In4BP2Sb3 (R3m)

In4BP2Sb3 was built from In4GaP2Sb3 (R3m; itself made from InSb by substitution) by replacing Ga by B.

How was it computed?
The geometry is from r2SCAN (500 eV cutoff) under symmetry constraints. Values from PBEsol and the machine-learned potential PET-OMAD-S follow a separate relaxation.

Computing times, on virtual CPUs of a shared AMD EPYC server
Method | k-points | One run
r2SCAN | 6×6×6 | 1.8 min on 1 CPU
PBEsol | 6×6×6 | 67 s on 1 CPU
HSE06 | 4×4×4 | 89 s on 2 CPUs
HISS | 4×4×4 | 1.9 min on 2 CPUs
PET-OMAD-S | n/a | under 1 s on 1 CPU
One run is the wall time to compute the 10-atom cell from scratch, at fixed geometry with those k-points, plus any analysis of its bands, orbitals and charges, which differs between methods. Semilocal runs correct the energies, forces and stresses of HSE06 and HISS for a coarse k-mesh, and a single run's time leaves them out.

The formation energy's elemental references include orthorhombic P. The hardness isn't simulated, but is estimated as 0.151 times the shear modulus, by Teter's empirical rule. In tests on known covalent crystals, that was typically within 20% of the measured hardness, and at times 50% off. It leaves out the hardening of real samples by alloying, dopants and other defects.

Where are the atoms?
The crystal is trigonal (R3m). Its primitive cell in POSCAR format:
In4BP2Sb3
1.0
-4.2649 0 0
-2.1325 3.6935 0
2.1325 -1.2312 -17.7073
P B In Sb
2 1 4 3
Direct
0.4453 0.4453 0.3358
0.8426 0.8426 0.5279
0.4083 0.4083 0.225
0.0088 0.0088 0.0265
0.7944 0.7944 0.3833
0.1913 0.1913 0.5738
0.6002 0.6002 0.8007
0.0618 0.0618 0.1854
0.2444 0.2444 0.7333
0.6528 0.6528 0.9583

What does the calculation predict?
Property | r2SCAN | PBEsol | PET-OMAD-S
Formation energy (eV/atom) | −0.043 | 0.091 | 0.079
Volume per atom (Å³) | 27.89 | 27.38 | 27.16
Bulk modulus (GPa) | n/a | 54 | 54
Vickers hardness estimate (GPa) | n/a | 3.7 | 3.2

It has no band gap in r2SCAN. It has none in HSE06 or HISS either.

What is known of its stability?
At 0 K, r2SCAN finds no imaginary vibration at the zone centre, though PET-OMAD-S finds a vibration that is very soft or unstable.